HfTiB2 (R-3m)

This crystal was modelled from HfTiC2 (R-3m; itself made from TiC by substitution) by replacing C by B.

How was it computed?
Structure relaxed by PBE in the program VASP. Relaxed separately: the machine-learned potential PET-OMAD-S.

Computing times, on virtual CPUs of a shared server
Method | k-points | One run
PBE (VASP) | 12×12×12 | 1.9 min on 1 CPU
PET-OMAD-S | n/a | under 1 s on 1 CPU
One run is the wall time to compute the 4-atom cell from scratch, at fixed geometry with those k-points, plus any analysis of its bands, orbitals and charges, which differs between methods.

The plasma energy is the unscreened one, from the bands' slopes on the Fermi surface, which was sampled on a fine grid of its own, and not on the k-mesh. It is not the plasmon's energy, which is shifted by transitions between bands. Among metals that have been measured, Drude fits to optical data mostly come within 10% of such values for simple and noble metals. They are up to about 40% lower for transition metals and their compounds, and lower still for strongly correlated ones. The mean over directions is a root mean square. Spin-orbit coupling can matter with Hf: in tests on metals with 5d elements, it lowered the plasma energy by 5% typically and 17% at most. The product ρλ of resistivity and mean free path follows from the Fermi surface alone, which was sampled on a fine grid of its own, and not on the k-mesh. It assumes one mean free path λ for all electrons, and gives neither ρ nor λ by itself. The smaller it is, the less resistivity a thin film's or wire's surfaces add. As a guide to real films it is rough: among metals that have been measured, fits to resistivity against thickness match it for some, and are larger for most, at times tenfold. The mean over directions is a harmonic one. Spin-orbit coupling can matter with Hf: in tests on W and Pt, it raised ρλ by 10 to 25%.

Where are the atoms?
The crystal is trigonal, R-3m (No. 166, hexagonal axes), with a = 3.330 Å, c = 16.091 Å. Its sites are B 6c (0, 0, 0.2430); Ti 3b (0, 0, 1/2); Hf 3a (0, 0, 0).

What does the calculation predict?
Property | Method and value
Formation energy (eV/atom) | PBE gives −0.351, PET-OMAD-S gives −0.362
Volume per atom (Å³) | PBE gives 12.88, PET-OMAD-S gives 12.53
Drude plasma energy (mean over directions), in eV | PBE gives 5.95
Resistivity times mean free path, ρλ (mean over directions), in 10⁻¹⁶ Ω m² | PBE gives 8.2

It has no band gap in PBE, and the states at the Fermi level are mainly Ti d, B p and Hf d.

What is known of its stability?
At 0 K, PBE finds no imaginary vibration at the zone centre.